Relaxed structures: ZrB2

In ZrB2, one B atom in 16 was replaced by Al, P or Ga. All runs used one cell of 24 atoms, in which the atoms and the lattice relaxed.

Al substituting for B in ZrB2 (P6/mmm), 1 in 16, relaxed in r2SCAN:
{"group": "P-6m2", "cell": {"a": 6.456, "c": 7.155}, "sites": [["Al", "1a", 0, 0, 0], ["B", "1b", 0, 0, 0.5], ["B", "1e", "2/3", "1/3", 0], ["B", "1f", "2/3", "1/3", 0.5], ["B", "3j", 0.0029, 0.5015, 0], ["B", "3j", 0.1803, 0.3606, 0], ["B", "3k", 0.0023, 0.5012, 0.5], ["B", "3k", 0.1664, 0.3328, 0.5], ["Zr", "2h", "1/3", "2/3", 0.2532], ["Zr", "6n", 0.3405, 0.1702, 0.2565]]}

Al substituting for B in ZrB2 (P6/mmm), 1 in 16, relaxed in PBEsol:
{"group": "P-6m2", "cell": {"a": 6.429, "c": 7.068}, "sites": [["Al", "1a", 0, 0, 0], ["B", "1b", 0, 0, 0.5], ["B", "1e", "2/3", "1/3", 0], ["B", "1f", "2/3", "1/3", 0.5], ["B", "3j", 0.0019, 0.5009, 0], ["B", "3j", 0.1805, 0.3611, 0], ["B", "3k", 0.0022, 0.5011, 0.5], ["B", "3k", 0.1664, 0.3328, 0.5], ["Zr", "2h", "1/3", "2/3", 0.2532], ["Zr", "6n", 0.3408, 0.1704, 0.2566]]}

Al substituting for B in ZrB2 (P6/mmm), 1 in 16, relaxed in HSE06:
{"group": "P-6m2", "cell": {"a": 6.438, "c": 7.103}, "sites": [["Al", "1a", 0, 0, 0], ["B", "1b", 0, 0, 0.5], ["B", "1e", "2/3", "1/3", 0], ["B", "1f", "2/3", "1/3", 0.5], ["B", "3j", 0.0027, 0.5013, 0], ["B", "3j", 0.1802, 0.3603, 0], ["B", "3k", 0.0023, 0.5011, 0.5], ["B", "3k", 0.1665, 0.3329, 0.5], ["Zr", "2h", "1/3", "2/3", 0.2531], ["Zr", "6n", 0.3405, 0.1703, 0.2567]]}

P substituting for B in ZrB2 (P6/mmm), 1 in 16, relaxed in r2SCAN:
{"group": "P-6m2", "cell": {"a": 6.384, "c": 7.182}, "sites": [["B", "1b", 0, 0, 0.5], ["B", "1e", "2/3", "1/3", 0], ["B", "1f", "2/3", "1/3", 0.5], ["B", "3j", 0.177, 0.3541, 0], ["B", "3j", 0.5005, 0.001, 0], ["B", "3k", 0.0009, 0.5004, 0.5], ["B", "3k", 0.1661, 0.3323, 0.5], ["P", "1a", 0, 0, 0], ["Zr", "2h", "1/3", "2/3", 0.2537], ["Zr", "6n", 0.3378, 0.1689, 0.255]]}

P substituting for B in ZrB2 (P6/mmm), 1 in 16, relaxed in PBEsol:
{"group": "P-6m2", "cell": {"a": 6.363, "c": 7.078}, "sites": [["B", "1b", 0, 0, 0.5], ["B", "1e", "2/3", "1/3", 0], ["B", "1f", "2/3", "1/3", 0.5], ["B", "3j", 0.1771, 0.3542, 0], ["B", "3j", 0.5007, 0.0013, 0], ["B", "3k", 0.0008, 0.5004, 0.5], ["B", "3k", 0.1662, 0.3323, 0.5], ["P", "1a", 0, 0, 0], ["Zr", "2h", "1/3", "2/3", 0.2535], ["Zr", "6n", 0.3377, 0.1688, 0.2545]]}

P substituting for B in ZrB2 (P6/mmm), 1 in 16, relaxed in HSE06:
{"group": "P-6m2", "cell": {"a": 6.369, "c": 7.119}, "sites": [["B", "1b", 0, 0, 0.5], ["B", "1e", "2/3", "1/3", 0], ["B", "1f", "2/3", "1/3", 0.5], ["B", "3j", 0.177, 0.3539, 0], ["B", "3j", 0.5006, 0.0012, 0], ["B", "3k", 0.0008, 0.5004, 0.5], ["B", "3k", 0.1661, 0.3323, 0.5], ["P", "1a", 0, 0, 0], ["Zr", "2h", "1/3", "2/3", 0.2535], ["Zr", "6n", 0.3377, 0.1689, 0.2548]]}

Ga substituting for B in ZrB2 (P6/mmm), 1 in 16, relaxed in r2SCAN:
{"group": "P-6m2", "cell": {"a": 6.445, "c": 7.162}, "sites": [["B", "1b", 0, 0, 0.5], ["B", "1e", "2/3", "1/3", 0], ["B", "1f", "2/3", "1/3", 0.5], ["B", "3j", 0.0031, 0.5015, 0], ["B", "3j", 0.1801, 0.3603, 0], ["B", "3k", 0.0014, 0.5007, 0.5], ["B", "3k", 0.1662, 0.3325, 0.5], ["Ga", "1a", 0, 0, 0], ["Zr", "2h", "1/3", "2/3", 0.2537], ["Zr", "6n", 0.3402, 0.1701, 0.2573]]}

Ga substituting for B in ZrB2 (P6/mmm), 1 in 16, relaxed in PBEsol:
{"group": "P-6m2", "cell": {"a": 6.418, "c": 7.073}, "sites": [["B", "1b", 0, 0, 0.5], ["B", "1e", "2/3", "1/3", 0], ["B", "1f", "2/3", "1/3", 0.5], ["B", "3j", 0.002, 0.501, 0], ["B", "3j", 0.1803, 0.3605, 0], ["B", "3k", 0.0013, 0.5006, 0.5], ["B", "3k", 0.1663, 0.3325, 0.5], ["Ga", "1a", 0, 0, 0], ["Zr", "2h", "1/3", "2/3", 0.2536], ["Zr", "6n", 0.3404, 0.1702, 0.257]]}

Ga substituting for B in ZrB2 (P6/mmm), 1 in 16, relaxed in HSE06:
{"group": "P-6m2", "cell": {"a": 6.43, "c": 7.11}, "sites": [["B", "1b", 0, 0, 0.5], ["B", "1e", "2/3", "1/3", 0], ["B", "1f", "2/3", "1/3", 0.5], ["B", "3j", 0.0028, 0.5014, 0], ["B", "3j", 0.1803, 0.3605, 0], ["B", "3k", 0.0014, 0.5007, 0.5], ["B", "3k", 0.1663, 0.3325, 0.5], ["Ga", "1a", 0, 0, 0], ["Zr", "2h", "1/3", "2/3", 0.2536], ["Zr", "6n", 0.3404, 0.1702, 0.2574]]}
